Crystal record: In4Se3S2 (C2/m)

The starting structure is a calculated one from the Alexandria database (agm005692027).

Structure relaxed by r2SCAN in the program VASP. Relaxed separately: PBEsol (GPAW) and the machine-learned potential PET-OMat-S.

Computing times, on virtual CPUs of a shared Intel Xeon server
Method | k-points | One run
r2SCAN (VASP) | 8×8×8 | not given
r2SCAN (GPAW) | 8×8×8 | 17 min on 8 CPUs
PBEsol (GPAW) | 8×8×8 | 4.7 min on 8 CPUs
LAK (VASP) | 8×8×8 | not given
TM (VASP) | 8×8×8 | not given
HSE06 (VASP) | 8×8×8 | not given
PET-OMat-S | n/a | under 1 s on 1 CPU
One run is the wall time to compute the 9-atom cell from scratch, at fixed geometry with those k-points, plus any analysis of its bands, orbitals and charges, which differs between methods. HSE06 (VASP) takes its exact exchange from every second k-point along each axis.

The formation energy's elemental references include the S8 molecule. The density of states is a broadened average over interpolated bands, and can be 20% or more from the value at the Fermi level itself.

Property | r2SCAN | PBEsol | PET-OMat-S
Formation energy (eV/atom) | −0.633 | −0.507 | −0.484
Volume per atom (Å³) | 24.83 | 24.08 | 25.71
Bulk modulus (GPa) | n/a | n/a | 40
Density of states at E_F (states/eV per atom) | 0.24 | 0.25 | n/a

It has no band gap in r2SCAN, and the states at the Fermi level are mainly In s and Se p. It has none in HSE06 either.

At 0 K, PET-OMat-S finds no imaginary vibration in a supercell of 18 atoms.

data_In4Se3S2
_symmetry_space_group_name_H-M 'C2/m'
_symmetry_Int_Tables_number 12
_cell_length_a 13.397
_cell_length_b 3.955
_cell_length_c 9.833
_cell_angle_alpha 90
_cell_angle_beta 120.92
_cell_angle_gamma 90
loop_
_atom_site_label
_atom_site_fract_x
_atom_site_fract_y
_atom_site_fract_z
S1 0.3867 0 0.6107
Se1 0 0 0
Se2 0.1944 0 0.7933
In1 0.2058 0 0.3173
In2 0.3999 0 0.1071